Relaxed structures: Cu2P2O7

Hydrostatic pressure was applied to Cu2P2O7. The atoms and the lattice relaxed at each pressure.

Cu2P2O7 (C2/m), at 3 GPa, spin-polarized, relaxed in PBEsol (VASP):
{"group": "C2/m", "cell": {"a": 6.82, "b": 8.079, "c": 4.517, "beta": 109.17}, "sites": [["Cu", "4h", 0, 0.312, 0.5], ["O", "2a", 0, 0, 0], ["O", "4i", 0.1162, 0.5, 0.7795], ["O", "8j", 0.2069, 0.157, 0.7231], ["P", "4i", 0.2026, 0, 0.9057]]}

Cu2P2O7 (C2/m), at 6 GPa, spin-polarized, relaxed in PBEsol (VASP):
{"group": "C2/m", "cell": {"a": 6.711, "b": 8.037, "c": 4.467, "beta": 108.29}, "sites": [["Cu", "4h", 0, 0.3113, 0.5], ["O", "2a", 0, 0, 0], ["O", "4i", 0.1141, 0.5, 0.7795], ["O", "8j", 0.2111, 0.1578, 0.7214], ["P", "4i", 0.206, 0, 0.905]]}

Cu2P2O7 (C2/m), at 12 GPa, spin-polarized, relaxed in PBEsol (VASP):
{"group": "C2/m", "cell": {"a": 6.55, "b": 7.958, "c": 4.396, "beta": 106.91}, "sites": [["Cu", "4h", 0, 0.3097, 0.5], ["O", "2a", 0, 0, 0], ["O", "4i", 0.1116, 0.5, 0.7781], ["O", "8j", 0.2177, 0.1592, 0.7203], ["P", "4i", 0.2114, 0, 0.9053]]}
